Relaxed structures: HfTiSiGe

Films of HfTiSiGe with (010) faces were cut to different thicknesses. Each has the bulk's composition, and bare surfaces. Indices refer to the conventional cell of the ordered crystal (Pm). The in-plane lattice was held at the bulk's, and all atoms relaxed.

HfTiSiGe (Pm), relaxed in PBEsol:
{"group": "Pm", "cell": {"a": 5.17, "b": 3.677, "c": 7.273, "beta": 110.56}, "sites": [["Ge", "1a", 0.3785, 0, 0.7854], ["Ge", "1b", 0.0296, 0.5, 0.2008], ["Hf", "1a", 0.9055, 0, 0.4324], ["Hf", "1b", 0.4845, 0.5, 0.0742], ["Si", "1a", 0.3653, 0, 0.2995], ["Si", "1b", 0.0236, 0.5, 0.7148], ["Ti", "1a", 0.9166, 0, 0.9247], ["Ti", "1b", 0.4904, 0.5, 0.5682]]}

The (010) surface of HfTiSiGe (Pm), 5.5 Å film, relaxed in PBEsol:
12
Lattice="7.2727 0.0022 0 -1.8173 4.8397 0 0 0 16.6765" pbc="T T F"
Ge 1.47 0.247 6.293
Si 5.101 0.246 6.37
Hf -0.345 2.316 6.605
Ti 3.245 2.361 6.737
Si 1.468 1.617 8.338
Ge 5.064 1.722 8.338
Hf 1.483 4.313 8.338
Ti 5.067 4.392 8.338
Ti 3.245 2.361 9.94
Hf -0.345 2.316 10.072
Si 5.101 0.246 10.307
Ge 1.47 0.247 10.384

The (010) surface of HfTiSiGe (Pm), 9.2 Å film, relaxed in PBEsol:
20
Lattice="7.2727 0.0022 0 -1.8173 4.8397 0 0 0 20.3529" pbc="T T F"
Ge 1.46 0.28 6.287
Si 5.101 0.298 6.395
Hf -0.366 2.34 6.625
Ti 3.273 2.363 6.722
Si 1.495 1.693 8.317
Hf 1.489 4.348 8.281
Ti 5.068 4.427 8.262
Ge 5.041 1.787 8.395
Si 5.155 0.036 10.176
Ge 1.407 0.086 10.176
Hf -0.31 2.293 10.176
Ti 3.209 2.303 10.176
Si 1.495 1.693 12.036
Ge 5.041 1.787 11.958
Hf 1.489 4.348 12.072
Ti 5.068 4.427 12.091
Ti 3.273 2.363 13.631
Hf -0.366 2.34 13.728
Si 5.101 0.298 13.958
Ge 1.46 0.28 14.066

The (010) surface of HfTiSiGe (Pm), 12.9 Å film, relaxed in PBEsol:
28
Lattice="7.2727 0.0022 0 -1.8173 4.8397 0 0 0 24.0294" pbc="T T F"
Ge 1.46 0.284 6.283
Si 5.103 0.303 6.391
Hf -0.363 2.349 6.617
Ti 3.268 2.37 6.712
Si 1.495 1.709 8.317
Hf 1.489 4.363 8.281
Ti 5.068 4.444 8.265
Ge 5.04 1.805 8.384
Ge 1.409 0.107 10.159
Si 5.154 0.072 10.167
Hf -0.326 2.308 10.185
Ti 3.225 2.326 10.181
Si 1.512 1.726 12.015
Ge 5.024 1.802 12.015
Hf 1.496 4.359 12.015
Ti 5.065 4.424 12.015
Hf -0.326 2.308 13.845
Ti 3.225 2.326 13.848
Ge 1.409 0.107 13.87
Si 5.154 0.072 13.862
Ge 5.04 1.805 15.645
Si 1.495 1.709 15.712
Hf 1.489 4.363 15.749
Ti 5.068 4.444 15.764
Ti 3.268 2.37 17.317
Hf -0.363 2.349 17.412
Si 5.103 0.303 17.639
Ge 1.46 0.284 17.746

The (010) surface of HfTiSiGe (Pm), 16.5 Å film, relaxed in PBEsol:
36
Lattice="7.2727 0.0022 0 -1.8173 4.8397 0 0 0 27.7058" pbc="T T F"
Ge 1.459 0.287 6.284
Si 5.104 0.306 6.393
Hf -0.362 2.354 6.62
Ti 3.268 2.376 6.714
Si 1.496 1.713 8.318
Hf 1.488 4.365 8.284
Ti 5.069 4.445 8.266
Ge 5.038 1.809 8.385
Ge 1.408 0.116 10.161
Si 5.157 0.076 10.166
Hf -0.326 2.32 10.183
Ti 3.225 2.338 10.181
Si 1.512 1.742 12.016
Ge 5.024 1.813 12.009
Hf 1.497 4.365 12.015
Ti 5.062 4.425 12.019
Ge 1.411 0.124 13.853
Si 5.152 0.101 13.853
Hf -0.34 2.32 13.853
Ti 3.241 2.349 13.853
Si 1.512 1.742 15.69
Ge 5.024 1.813 15.697
Hf 1.497 4.365 15.691
Ti 5.062 4.425 15.687
Ge 1.408 0.116 17.545
Si 5.157 0.076 17.54
Hf -0.326 2.32 17.523
Ti 3.225 2.338 17.525
Ge 5.038 1.809 19.321
Si 1.496 1.713 19.388
Hf 1.488 4.365 19.422
Ti 5.069 4.445 19.44
Ti 3.268 2.376 20.992
Hf -0.362 2.354 21.086
Si 5.104 0.306 21.313
Ge 1.459 0.287 21.422
